Relaxed structures: CaSnO3

In CaSnO3, every Ca atom was replaced by Mg, Zn or Cd. Each began in the structure of CaSnO3, and the atoms and the lattice relaxed within its symmetry.

CaSnO3 (R-3), relaxed in rSCAN (VASP):
{"group": "R-3", "cell": {"a": 5.507, "c": 15.302}, "sites": [["Ca", "6c", 0, 0, 0.3622], ["O", "18f", 0.0197, 0.3888, 0.424], ["Sn", "6c", 0, 0, 0.1542]]}

CdSnO3 (R-3), relaxed in rSCAN (VASP):
{"group": "R-3", "cell": {"a": 5.483, "c": 15.041}, "sites": [["Cd", "6c", 0, 0, 0.3656], ["O", "18f", 0.0202, 0.385, 0.4235], ["Sn", "6c", 0, 0, 0.1542]]}

CdSnO3 (R-3), held on the lattice of CaSnO3, relaxed in PBEsol (Quantum ESPRESSO):
{"group": "R-3", "cell": {"a": 5.506, "c": 15.234}, "sites": [["Cd", "6c", 0, 0, 0.3657], ["O", "18f", 0.0206, 0.3844, 0.4236], ["Sn", "6c", 0, 0, 0.1546]]}
